Crystal record: Mg10GeBi (C2)

This crystal was modelled from Mg10GaBi (C2; itself made from Au5Sn by substitution) by replacing Ga by Ge.

The geometry is from PBE (GPAW, 550 eV cutoff) under symmetry constraints. Values from the machine-learned potential SevenNet-0 and PBE+D3(BJ) (VASP) follow a separate relaxation.

Computing times, on virtual CPUs of a shared server
Method | k-points | One run
PBE (GPAW) | 6×6×3 | 2.3 min on 6 CPUs
PBE+D3(BJ) (VASP) | 6×6×3 | not given
SCAN (VASP) | 6×6×3 | not given
SevenNet-0 | n/a | under 1 s on 1 CPU
One run is the wall time to compute the 12-atom cell from scratch, at fixed geometry with those k-points, plus any analysis of its bands, orbitals and charges, which differs between methods.

The density of states is a broadened average over interpolated bands, and can be 20% or more from the value at the Fermi level itself. A review of the runs doubts the density of states from PBE (GPAW), PBE+D3(BJ) (VASP) and SCAN (VASP), as the k-mesh, or the interpolation on it, may be too coarse.

The crystal is monoclinic (C2). Its primitive cell in extended XYZ format, in Å:
12
Lattice="5.4972 -2.7439 -0.0645 5.4972 2.7439 -0.0645 -2.8267 0 9.1394" pbc="T T T"
Mg 3.576 -2.726 6.151
Mg 6.202 -0.906 6.845
Mg 1.089 -0.881 5.306
Mg 0.171 -0.965 8.377
Mg 3.162 -0.004 7.645
Mg 5.005 -0.004 1.365
Mg 1.966 -0.906 2.165
Mg 7.997 -0.965 0.634
Mg 7.079 -0.881 3.704
Mg 4.592 -2.726 2.86
Ge 5.497 2.725 -0.064
Bi 4.084 0.008 4.505

Property | PBE | SevenNet-0 | PBE+D3(BJ)
Formation energy (eV/atom) | −0.028 | −0.030 | −0.041
Volume per atom (Å³) | 22.89 | 22.90 | 21.69
Bulk modulus (GPa) | n/a | 38 | n/a
Density of states within 0.4 eV of E_F (states/eV per atom) | 0.44 | n/a | 0.43

It has no band gap in PBE.

At 0 K, SevenNet-0 finds no imaginary vibration in a supercell of 48 atoms.